Relaxed structures: FeRhCoGa

In FeRhCoGa, one Ga atom in 8 was replaced by Zn or Sn. All runs used one cell of 32 atoms, in which the atoms and the lattice relaxed.

FeRhCoGa (F-43m), spin-polarized, relaxed in PBEsol:
{"group": "F-43m", "cell": {"a": 5.818}, "sites": [["Co", "4d", 0.25, 0.25, 0.75], ["Fe", "4a", 0, 0, 0], ["Ga", "4b", 0, 0, 0.5], ["Rh", "4c", 0.25, 0.25, 0.25]]}

Zn substituting for Ga in FeRhCoGa (F-43m), 1 in 8, spin-polarized, relaxed in PBEsol:
{"group": "F-43m", "cell": {"a": 11.629}, "sites": [["Co", "16e", 0.1246, 0.1246, 0.6246], ["Co", "16e", 0.1252, 0.1252, 0.1252], ["Fe", "4a", 0, 0, 0], ["Fe", "4b", 0, 0, 0.5], ["Fe", "24g", 0.0015, 0.25, 0.75], ["Ga", "4c", 0.25, 0.25, 0.25], ["Ga", "24f", 0, 0, 0.2502], ["Rh", "16e", 0.1244, 0.1244, 0.8756], ["Rh", "16e", 0.1253, 0.1253, 0.3747], ["Zn", "4d", 0.25, 0.25, 0.75]]}

Zn substituting for Ga in FeRhCoGa (F-43m), 1 in 8, spin-polarized, relaxed in r2SCAN:
{"group": "F-43m", "cell": {"a": 11.714}, "sites": [["Co", "16e", 0.1247, 0.1247, 0.6247], ["Co", "16e", 0.1253, 0.1253, 0.1253], ["Fe", "4a", 0, 0, 0], ["Fe", "4b", 0, 0, 0.5], ["Fe", "24g", 0.0014, 0.25, 0.75], ["Ga", "4c", 0.25, 0.25, 0.25], ["Ga", "24f", 0, 0, 0.2501], ["Rh", "16e", 0.1242, 0.1242, 0.8758], ["Rh", "16e", 0.1253, 0.1253, 0.3747], ["Zn", "4d", 0.25, 0.25, 0.75]]}

Sn substituting for Ga in FeRhCoGa (F-43m), 1 in 8, spin-polarized, relaxed in PBEsol:
{"group": "F-43m", "cell": {"a": 11.702}, "sites": [["Co", "16e", 0.1223, 0.1223, 0.6223], ["Co", "16e", 0.1253, 0.1253, 0.1253], ["Fe", "4a", 0, 0, 0], ["Fe", "4b", 0, 0, 0.5], ["Fe", "24g", 0.0021, 0.25, 0.25], ["Ga", "4c", 0.25, 0.25, 0.25], ["Ga", "24f", 0, 0, 0.2507], ["Rh", "16e", 0.1219, 0.1219, 0.8781], ["Rh", "16e", 0.1251, 0.1251, 0.3749], ["Sn", "4d", 0.25, 0.25, 0.75]]}

Sn substituting for Ga in FeRhCoGa (F-43m), 1 in 8, spin-polarized, relaxed in r2SCAN:
{"group": "F-43m", "cell": {"a": 11.797}, "sites": [["Co", "16e", 0.1223, 0.1223, 0.6223], ["Co", "16e", 0.1253, 0.1253, 0.1253], ["Fe", "4a", 0, 0, 0], ["Fe", "4b", 0, 0, 0.5], ["Fe", "24g", 0.0022, 0.25, 0.25], ["Ga", "4c", 0.25, 0.25, 0.25], ["Ga", "24f", 0, 0, 0.2506], ["Rh", "16e", 0.1222, 0.1222, 0.8778], ["Rh", "16e", 0.1252, 0.1252, 0.3748], ["Sn", "4d", 0.25, 0.25, 0.75]]}
